Relaxed structures: SiGe

Films of SiGe with (11-20) faces were cut to different thicknesses. Hydrogen caps every broken bond. The in-plane lattice was held at the bulk's, and all atoms relaxed.

The (11-20) surface of SiGe (P-6m2), 5.9 Å film, hydrogen-capped, relaxed in r2SCAN:
20
Lattice="6.4549 0 0 0 6.7668 0 0 0 19.4495" pbc="T T F"
H 1.531 1.849 6.544
H 4.924 1.849 6.544
H 1.682 4.948 6.577
H 4.773 4.948 6.577
Ge 2.007 1.118 7.809
Ge 4.448 1.118 7.809
Si 1.178 5.65 7.793
Si 5.277 5.65 7.793
Si 1.179 2.27 9.725
Si 5.276 2.27 9.725
Ge 2 4.516 9.725
Ge 4.455 4.516 9.725
Ge 2.007 1.118 11.641
Ge 4.448 1.118 11.641
Si 1.178 5.65 11.656
Si 5.277 5.65 11.656
H 1.531 1.849 12.905
H 4.924 1.849 12.905
H 1.682 4.948 12.872
H 4.773 4.948 12.872

The (11-20) surface of SiGe (P-6m2), 7.8 Å film, hydrogen-capped, relaxed in r2SCAN:
24
Lattice="6.4549 0 0 0 6.7668 0 0 0 21.4029" pbc="T T F"
H 1.531 1.853 6.551
H 4.924 1.853 6.551
H 1.683 4.948 6.572
H 4.772 4.948 6.572
Ge 2.008 1.115 7.812
Ge 4.447 1.115 7.812
Si 1.177 5.649 7.789
Si 5.278 5.649 7.789
Si 1.182 2.263 9.734
Si 5.273 2.263 9.734
Ge 1.997 4.515 9.725
Ge 4.458 4.515 9.725
Ge 1.997 1.132 11.678
Ge 4.458 1.132 11.678
Si 1.182 5.646 11.669
Si 5.273 5.646 11.669
Si 1.177 2.266 13.614
Si 5.278 2.266 13.614
Ge 2.008 4.499 13.591
Ge 4.447 4.499 13.591
H 1.683 1.565 14.831
H 4.772 1.565 14.831
H 1.531 5.236 14.852
H 4.924 5.236 14.852

The (11-20) surface of SiGe (P-6m2), 9.8 Å film, hydrogen-capped, relaxed in r2SCAN:
28
Lattice="6.4549 0 0 0 6.7668 0 0 0 23.3564" pbc="T T F"
H 1.53 1.849 6.546
H 4.925 1.849 6.546
H 1.683 4.946 6.576
H 4.772 4.946 6.576
Ge 2.008 1.115 7.809
Ge 4.447 1.115 7.809
Si 1.177 5.649 7.792
Si 5.278 5.649 7.792
Si 1.182 2.264 9.73
Si 5.273 2.264 9.73
Ge 1.997 4.515 9.728
Ge 4.458 4.515 9.728
Ge 1.994 1.133 11.678
Ge 4.461 1.133 11.678
Si 1.184 5.642 11.678
Si 5.271 5.642 11.678
Si 1.182 2.264 13.626
Si 5.273 2.264 13.626
Ge 1.997 4.515 13.628
Ge 4.458 4.515 13.628
Ge 2.008 1.115 15.547
Ge 4.447 1.115 15.547
Si 1.177 5.649 15.564
Si 5.278 5.649 15.564
H 1.53 1.849 16.81
H 4.925 1.849 16.81
H 1.683 4.946 16.78
H 4.772 4.946 16.78

The (11-20) surface of SiGe (P-6m2), 11.7 Å film, hydrogen-capped, relaxed in r2SCAN:
32
Lattice="6.4549 0 0 0 6.7668 0 0 0 25.3098" pbc="T T F"
H 1.531 1.85 6.549
H 4.924 1.85 6.549
H 1.683 4.947 6.574
H 4.772 4.947 6.574
Ge 2.008 1.114 7.811
Ge 4.447 1.114 7.811
Si 1.177 5.648 7.791
Si 5.278 5.648 7.791
Si 1.182 2.263 9.732
Si 5.273 2.263 9.732
Ge 1.997 4.514 9.727
Ge 4.458 4.514 9.727
Ge 1.994 1.132 11.68
Ge 4.461 1.132 11.68
Si 1.184 5.642 11.676
Si 5.271 5.642 11.676
Si 1.184 2.259 13.634
Si 5.271 2.259 13.634
Ge 1.994 4.515 13.63
Ge 4.461 4.515 13.63
Ge 1.997 1.13 15.583
Ge 4.458 1.13 15.583
Si 1.182 5.646 15.577
Si 5.273 5.646 15.577
Si 1.177 2.265 17.519
Si 5.278 2.265 17.519
Ge 2.008 4.498 17.499
Ge 4.447 4.498 17.499
H 1.683 1.564 18.736
H 4.772 1.564 18.736
H 1.531 5.233 18.761
H 4.924 5.233 18.761
